Computed properties of Al6PN5 (P31m)

This crystal was modelled from BN (P63mc) by replacing 16.7% of the N by P in an ordered pattern, then replacing B by Al.

Structure relaxed by PBEsol in our DFT code. Also run on that structure: the hybrid PBE0 (Quantum ESPRESSO). Relaxed separately: the machine-learned potential PET-OMAD-S and r2SCAN (our DFT code).

Computing times, on virtual CPUs of a shared Intel Xeon (Granite Rapids) server
Method | k-points | One run
PBEsol (our DFT code) | 5×5×5 | 30 s on 1 CPU
r2SCAN (our DFT code) | 5×5×5 | 22 s on 1 CPU
PBE0 (Quantum ESPRESSO) | 3×3×3 | not given
PET-OMAD-S | n/a | under 1 s on 1 CPU
One run is the wall time to compute the 12-atom cell from scratch, at fixed geometry with those k-points, plus any analysis of its bands, orbitals and charges, which differs between methods.

The formation energy's elemental references include orthorhombic P.

Band gap (eV): PBEsol gives 3.14, PBE0 gives 5.10, r2SCAN gives 3.86
Formation energy (eV/atom): PBEsol gives −1.208, PET-OMAD-S gives −1.223, r2SCAN gives −1.350
Volume per atom (Å³): PBEsol gives 11.72, PET-OMAD-S gives 11.74, r2SCAN gives 11.69
Mean static permittivity: PBEsol gives 10.9
Bulk modulus (GPa): PBEsol gives 171, PET-OMAD-S gives 167
Harmonic-mean electron mass (m_e): PBEsol gives 0.287, r2SCAN gives 0.307
Mean electronic permittivity: PBEsol gives 5.62
Shear modulus (GPa): PBEsol gives 96, PET-OMAD-S gives 92

In PBEsol the gap is direct; the valence edge is mainly N p and P p; the conduction edge is mainly Al s and N s.

At 0 K, PBEsol finds no imaginary vibration at the zone centre.

data_Al6PN5
_symmetry_space_group_name_H-M 'P31m'
_symmetry_Int_Tables_number 157
_cell_length_a 5.605
_cell_length_b 5.605
_cell_length_c 5.17
_cell_angle_alpha 90
_cell_angle_beta 90
_cell_angle_gamma 120
loop_
_atom_site_label
_atom_site_fract_x
_atom_site_fract_y
_atom_site_fract_z
Al1 0 0 0.9182
Al2 0.3333 0.6667 0.0087
Al3 0 0.3859 0.5133
P1 0 0 0.3769
N1 0.3333 0.6667 0.3792
N2 0 0.3524 0.8797